Relaxed structures: LaSn2BiO6

A uniaxial stress strained LaSn2BiO6 along [11-20]. Positive strain is tensile. Indices refer to the conventional cell of the ordered crystal (R-3). The atoms and the rest of the lattice relaxed, so that the only stress is the imposed one.

LaSn2BiO6 (R-3), +0.5% uniaxial strain along [11-20], relaxed in r2SCAN (VASP):
{"group": "P-1", "cell": {"a": 5.952, "b": 5.968, "c": 5.97, "alpha": 65.45, "beta": 65.1, "gamma": 65.11}, "sites": [["Bi", "1h", 0.5, 0.5, 0.5], ["La", "1a", 0, 0, 0], ["O", "2i", 0.1872, 0.6662, 0.3398], ["O", "2i", 0.3335, 0.6629, 0.8102], ["O", "2i", 0.3373, 0.1903, 0.6659], ["Sn", "2i", 0.2817, 0.2842, 0.2867]]}

LaSn2BiO6 (R-3), +0.5% uniaxial strain along [11-20], relaxed in PBEsol (VASP):
{"group": "P-1", "cell": {"a": 5.942, "b": 5.96, "c": 5.962, "alpha": 64.64, "beta": 64.31, "gamma": 64.31}, "sites": [["Bi", "1h", 0.5, 0.5, 0.5], ["La", "1a", 0, 0, 0], ["O", "2i", 0.1808, 0.6718, 0.3448], ["O", "2i", 0.3277, 0.6573, 0.8169], ["O", "2i", 0.3426, 0.1838, 0.671], ["Sn", "2i", 0.2808, 0.2833, 0.2853]]}

LaSn2BiO6 (R-3), +1% uniaxial strain along [11-20], relaxed in r2SCAN (VASP):
{"group": "P-1", "cell": {"a": 5.94, "b": 5.972, "c": 5.977, "alpha": 65.74, "beta": 65.06, "gamma": 65.07}, "sites": [["Bi", "1h", 0.5, 0.5, 0.5], ["La", "1a", 0, 0, 0], ["O", "2i", 0.1856, 0.666, 0.3411], ["O", "2i", 0.3333, 0.6641, 0.8092], ["O", "2i", 0.3362, 0.1917, 0.6655], ["Sn", "2i", 0.2792, 0.2841, 0.2891]]}

LaSn2BiO6 (R-3), +1% uniaxial strain along [11-20], relaxed in PBEsol (VASP):
{"group": "P-1", "cell": {"a": 5.93, "b": 5.964, "c": 5.97, "alpha": 64.93, "beta": 64.28, "gamma": 64.27}, "sites": [["Bi", "1h", 0.5, 0.5, 0.5], ["La", "1a", 0, 0, 0], ["O", "2i", 0.1794, 0.6717, 0.3458], ["O", "2i", 0.3273, 0.6584, 0.8159], ["O", "2i", 0.3417, 0.1851, 0.6702], ["Sn", "2i", 0.2787, 0.2831, 0.2875]]}

LaSn2BiO6 (R-3), +1.5% uniaxial strain along [11-20], relaxed in r2SCAN (VASP):
{"group": "P-1", "cell": {"a": 5.929, "b": 5.977, "c": 5.985, "alpha": 66.04, "beta": 65.01, "gamma": 65.03}, "sites": [["Bi", "1h", 0.5, 0.5, 0.5], ["La", "1a", 0, 0, 0], ["O", "2i", 0.184, 0.6659, 0.3425], ["O", "2i", 0.3331, 0.6652, 0.8083], ["O", "2i", 0.3352, 0.1931, 0.6651], ["Sn", "2i", 0.2767, 0.2839, 0.2915]]}

LaSn2BiO6 (R-3), +1.5% uniaxial strain along [11-20], relaxed in PBEsol (VASP):
{"group": "P-1", "cell": {"a": 5.919, "b": 5.967, "c": 5.978, "alpha": 65.21, "beta": 64.25, "gamma": 64.24}, "sites": [["Bi", "1h", 0.5, 0.5, 0.5], ["La", "1a", 0, 0, 0], ["O", "2i", 0.178, 0.6715, 0.3468], ["O", "2i", 0.3268, 0.6596, 0.8149], ["O", "2i", 0.3407, 0.1864, 0.6695], ["Sn", "2i", 0.2766, 0.2829, 0.2897]]}

LaSn2BiO6 (R-3), +1.5% uniaxial strain along [11-20], other dimensions held, relaxed in r2SCAN (VASP):
{"group": "P-1", "cell": {"a": 5.964, "b": 5.99, "c": 5.99, "alpha": 65.92, "beta": 65.26, "gamma": 65.26}, "sites": [["Bi", "1h", 0.5, 0.5, 0.5], ["La", "1a", 0, 0, 0], ["O", "2i", 0.189, 0.6657, 0.3378], ["O", "2i", 0.3328, 0.195, 0.6656], ["O", "2i", 0.3339, 0.6674, 0.8062], ["Sn", "2i", 0.2803, 0.2851, 0.2897]]}

LaSn2BiO6 (R-3), +1.5% uniaxial strain along [11-20], other dimensions held, relaxed in PBEsol (VASP):
{"group": "P-1", "cell": {"a": 5.955, "b": 5.981, "c": 5.981, "alpha": 65.12, "beta": 64.46, "gamma": 64.46}, "sites": [["Bi", "1h", 0.5, 0.5, 0.5], ["La", "1a", 0, 0, 0], ["O", "2i", 0.1823, 0.6711, 0.3431], ["O", "2i", 0.3282, 0.6614, 0.8133], ["O", "2i", 0.3385, 0.1881, 0.6703], ["Sn", "2i", 0.2796, 0.2843, 0.2883]]}
